Relaxed structures: SnSi8C

In SnSi8C, a fraction x of the Si atoms was replaced by Ge. Every composition used one cell of 10 atoms with 8 of these sites, and the atoms and the lattice relaxed.

SnSi8C (Cm), relaxed in r2SCAN:
{"group": "Cm", "cell": {"a": 19.771, "b": 3.742, "c": 5.35, "beta": 105.45}, "sites": [["C", "2a", 0.4103, 0.5, 0.6645], ["Si", "2a", 0.0932, 0, 0.854], ["Si", "2a", 0.0957, 0.5, 0.1149], ["Si", "2a", 0.1959, 0, 0.7132], ["Si", "2a", 0.1971, 0.5, 0.4585], ["Si", "2a", 0.3072, 0, 0.0059], ["Si", "2a", 0.4061, 0, 0.845], ["Si", "2a", 0.4878, 0.5, 0.5127], ["Si", "2a", 0.4921, 0, 0.251], ["Sn", "2a", 0.3144, 0.5, 0.3304]]}

SnSi8C (Cm), relaxed in PBEsol:
{"group": "Cm", "cell": {"a": 19.739, "b": 3.719, "c": 5.336, "beta": 105.47}, "sites": [["C", "2a", 0.4105, 0.5, 0.6665], ["Si", "2a", 0.0927, 0, 0.8535], ["Si", "2a", 0.0953, 0.5, 0.1165], ["Si", "2a", 0.1958, 0, 0.7161], ["Si", "2a", 0.1974, 0.5, 0.4585], ["Si", "2a", 0.3079, 0, 0.0035], ["Si", "2a", 0.4067, 0, 0.84], ["Si", "2a", 0.4873, 0.5, 0.5124], ["Si", "2a", 0.4913, 0, 0.25], ["Sn", "2a", 0.315, 0.5, 0.3331]]}

SnSi8C (Cm), relaxed in HSE06:
{"group": "Cm", "cell": {"a": 19.736, "b": 3.734, "c": 5.342, "beta": 105.42}, "sites": [["C", "2a", 0.0899, 0, 0.3359], ["Si", "2a", 0.0079, 0.5, 0.7495], ["Si", "2a", 0.0124, 0, 0.4872], ["Si", "2a", 0.0941, 0.5, 0.1551], ["Si", "2a", 0.193, 0.5, 0.9929], ["Si", "2a", 0.3025, 0, 0.5413], ["Si", "2a", 0.3041, 0.5, 0.2872], ["Si", "2a", 0.404, 0, 0.8847], ["Si", "2a", 0.4069, 0.5, 0.1462], ["Sn", "2a", 0.1852, 0, 0.6701]]}

SnSi7GeC (Cm), relaxed in PBEsol:
{"group": "Cm", "cell": {"a": 19.854, "b": 3.704, "c": 5.375, "beta": 105.48}, "sites": [["C", "2a", 0.0883, 0, 0.332], ["Ge", "2a", 0.192, 0.5, 0.0006], ["Si", "2a", 0.0082, 0.5, 0.7501], ["Si", "2a", 0.0124, 0, 0.4885], ["Si", "2a", 0.0906, 0.5, 0.161], ["Si", "2a", 0.304, 0, 0.5428], ["Si", "2a", 0.3064, 0.5, 0.2879], ["Si", "2a", 0.405, 0, 0.8848], ["Si", "2a", 0.4082, 0.5, 0.1476], ["Sn", "2a", 0.185, 0, 0.6547]]}

SnSi7GeC (Cm), relaxed in HSE06:
{"group": "Cm", "cell": {"a": 19.824, "b": 3.742, "c": 5.362, "beta": 105.43}, "sites": [["C", "2a", 0.411, 0.5, 0.6651], ["Ge", "2a", 0.3072, 0, 0.0056], ["Si", "2a", 0.0924, 0, 0.8529], ["Si", "2a", 0.0958, 0.5, 0.1138], ["Si", "2a", 0.1941, 0, 0.7094], ["Si", "2a", 0.1967, 0.5, 0.4577], ["Si", "2a", 0.408, 0, 0.8441], ["Si", "2a", 0.4876, 0.5, 0.5114], ["Si", "2a", 0.4926, 0, 0.2511], ["Sn", "2a", 0.3148, 0.5, 0.3389]]}

SnSi4Ge4C (Cm), relaxed in r2SCAN:
{"group": "Cm", "cell": {"a": 20.042, "b": 3.801, "c": 5.425, "beta": 105.32}, "sites": [["C", "2a", 0.4103, 0.5, 0.6634], ["Ge", "2a", 0.0925, 0, 0.8536], ["Ge", "2a", 0.1978, 0.5, 0.4585], ["Ge", "2a", 0.3076, 0, 0.0063], ["Ge", "2a", 0.4914, 0, 0.251], ["Si", "2a", 0.0957, 0.5, 0.1163], ["Si", "2a", 0.196, 0, 0.7146], ["Si", "2a", 0.4065, 0, 0.8395], ["Si", "2a", 0.4863, 0.5, 0.5131], ["Sn", "2a", 0.3159, 0.5, 0.3338]]}

SnSi4Ge4C (Cm), relaxed in PBEsol:
{"group": "Cm", "cell": {"a": 20.024, "b": 3.778, "c": 5.421, "beta": 105.35}, "sites": [["C", "2a", 0.4106, 0.5, 0.6662], ["Ge", "2a", 0.0918, 0, 0.853], ["Ge", "2a", 0.198, 0.5, 0.4586], ["Ge", "2a", 0.3085, 0, 0.0036], ["Ge", "2a", 0.4904, 0, 0.2495], ["Si", "2a", 0.0952, 0.5, 0.1179], ["Si", "2a", 0.1958, 0, 0.7174], ["Si", "2a", 0.4073, 0, 0.8335], ["Si", "2a", 0.4859, 0.5, 0.5129], ["Sn", "2a", 0.3166, 0.5, 0.3373]]}

SnSi4Ge4C (Cm), relaxed in HSE06:
{"group": "Cm", "cell": {"a": 20.041, "b": 3.797, "c": 5.425, "beta": 105.31}, "sites": [["C", "2a", 0.41, 0.5, 0.6627], ["Ge", "2a", 0.0923, 0, 0.8532], ["Ge", "2a", 0.1982, 0.5, 0.4586], ["Ge", "2a", 0.3076, 0, 0.0073], ["Ge", "2a", 0.4913, 0, 0.2506], ["Si", "2a", 0.0958, 0.5, 0.1168], ["Si", "2a", 0.196, 0, 0.7146], ["Si", "2a", 0.4063, 0, 0.8391], ["Si", "2a", 0.4861, 0.5, 0.5133], ["Sn", "2a", 0.3163, 0.5, 0.3339]]}

SnSi2Ge6C (Cm), relaxed in PBEsol:
{"group": "Cm", "cell": {"a": 20.22, "b": 3.857, "c": 5.502, "beta": 105.53}, "sites": [["C", "2a", 0.4071, 0.5, 0.6526], ["Ge", "2a", 0.0946, 0, 0.8619], ["Ge", "2a", 0.1982, 0.5, 0.4641], ["Ge", "2a", 0.3053, 0, 0.0118], ["Ge", "2a", 0.4049, 0, 0.8373], ["Ge", "2a", 0.4882, 0.5, 0.5102], ["Ge", "2a", 0.4939, 0, 0.2462], ["Si", "2a", 0.0978, 0.5, 0.1183], ["Si", "2a", 0.1956, 0, 0.7147], ["Sn", "2a", 0.3143, 0.5, 0.3331]]}

SnSi2Ge6C (Cm), relaxed in HSE06:
{"group": "Cm", "cell": {"a": 20.248, "b": 3.869, "c": 5.504, "beta": 105.5}, "sites": [["C", "2a", 0.4068, 0.5, 0.6507], ["Ge", "2a", 0.095, 0, 0.8614], ["Ge", "2a", 0.1983, 0.5, 0.4638], ["Ge", "2a", 0.3047, 0, 0.015], ["Ge", "2a", 0.4042, 0, 0.8417], ["Ge", "2a", 0.4883, 0.5, 0.5107], ["Ge", "2a", 0.4946, 0, 0.2467], ["Si", "2a", 0.0982, 0.5, 0.1171], ["Si", "2a", 0.1958, 0, 0.7123], ["Sn", "2a", 0.3142, 0.5, 0.3306]]}

SnGe8C (Cm), relaxed in PBEsol:
{"group": "Cm", "cell": {"a": 20.453, "b": 3.898, "c": 5.544, "beta": 105.54}, "sites": [["C", "2a", 0.4072, 0.5, 0.655], ["Ge", "2a", 0.0924, 0, 0.854], ["Ge", "2a", 0.097, 0.5, 0.1188], ["Ge", "2a", 0.1963, 0, 0.7164], ["Ge", "2a", 0.2006, 0.5, 0.4603], ["Ge", "2a", 0.3075, 0, 0.018], ["Ge", "2a", 0.4049, 0, 0.8372], ["Ge", "2a", 0.4866, 0.5, 0.5088], ["Ge", "2a", 0.4917, 0, 0.2478], ["Sn", "2a", 0.316, 0.5, 0.3337]]}

SnGe8C (Cm), relaxed in HSE06:
{"group": "Cm", "cell": {"a": 20.479, "b": 3.911, "c": 5.548, "beta": 105.49}, "sites": [["C", "2a", 0.4068, 0.5, 0.6528], ["Ge", "2a", 0.0928, 0, 0.8537], ["Ge", "2a", 0.0974, 0.5, 0.1172], ["Ge", "2a", 0.1964, 0, 0.7137], ["Ge", "2a", 0.2006, 0.5, 0.4601], ["Ge", "2a", 0.3067, 0, 0.0208], ["Ge", "2a", 0.4043, 0, 0.842], ["Ge", "2a", 0.4867, 0.5, 0.5094], ["Ge", "2a", 0.4925, 0, 0.2485], ["Sn", "2a", 0.3158, 0.5, 0.3318]]}
